Relaxed structures: Hf2W2C3

One point defect at a time was put into Hf2W2C3: C vacancy (next to 3 Hf and 3 W); Hf vacancy; C-on-Hf antisite. The perfect cell has 28 atoms. Its lattice was held, and the atoms relaxed.

A neutral C vacancy (next to 3 Hf and 3 W) in Hf2W2C3 (R-3m), 28-atom cell, relaxed in PBE:
{"group": "R3m", "cell": {"a": 6.332, "c": 30.936}, "sites": [["C", "3a", 0, 0, 0.75], ["C", "3a", 0, 0, 0.9988], ["C", "9b", 0.002, 0.501, 0.2529], ["C", "9b", 0.0034, 0.5017, 0.9992], ["C", "9b", 0.0035, 0.5018, 0.746], ["Hf", "3a", 0, 0, 0.1219], ["Hf", "3a", 0, 0, 0.8797], ["Hf", "9b", 0.004, 0.502, 0.8772], ["Hf", "9b", 0.0049, 0.5025, 0.1225], ["W", "3a", 0, 0, 0.3777], ["W", "3a", 0, 0, 0.6221], ["W", "9b", 0.0062, 0.5031, 0.6259], ["W", "9b", 0.0182, 0.5091, 0.3752]]}

A neutral Hf vacancy in Hf2W2C3 (R-3m), 28-atom cell, relaxed in PBE:
{"group": "R3m", "cell": {"a": 6.332, "c": 30.936}, "sites": [["C", "3a", 0, 0, 0.2522], ["C", "3a", 0, 0, 0.7443], ["C", "3a", 0, 0, 0.999], ["C", "9b", 0.0025, 0.5013, 0.7497], ["C", "9b", 0.0034, 0.5017, 0.2525], ["C", "9b", 0.1668, 0.3335, 0.3336], ["Hf", "3a", 0, 0, 0.8775], ["Hf", "9b", 0.1676, 0.3352, 0.2116], ["Hf", "9b", 0.1683, 0.3366, 0.4538], ["W", "3a", 0, 0, 0.3702], ["W", "3a", 0, 0, 0.628], ["W", "9b", 0.0014, 0.5007, 0.6232], ["W", "9b", 0.181, 0.362, 0.7113]]}

A neutral C-on-Hf antisite in Hf2W2C3 (R-3m), 28-atom cell, relaxed in PBE:
28
Lattice="-3.1659 5.4836 0 -6.3319 0 0 0 3.6557 10.3121" pbc="T T T"
W -3.154 1.814 1.076
W -6.428 1.695 1.303
W -8.133 4.69 1.339
W -4.685 4.71 1.303
C -4.805 0.967 2.448
C -6.409 3.695 2.373
C -3.245 3.669 2.449
C -1.606 0.922 2.561
Hf -4.82 2.777 3.627
Hf -1.663 2.832 3.706
Hf -6.454 5.5 3.706
C -1.598 4.574 5.135
Hf -3.195 3.718 6.439
Hf -7.986 6.386 6.442
Hf -6.402 3.692 6.517
Hf -4.837 6.443 6.561
C -4.801 2.768 7.739
C -3.253 5.53 7.71
C -6.393 5.529 7.821
C -4.823 8.249 7.817
W -1.739 4.652 8.916
W -4.73 4.563 8.979
W -3.157 7.293 8.981
W -6.493 7.409 9.064
C -0.065 3.689 10.201
C -4.792 6.417 10.247
C -3.205 3.657 10.304
C -1.607 6.424 10.301
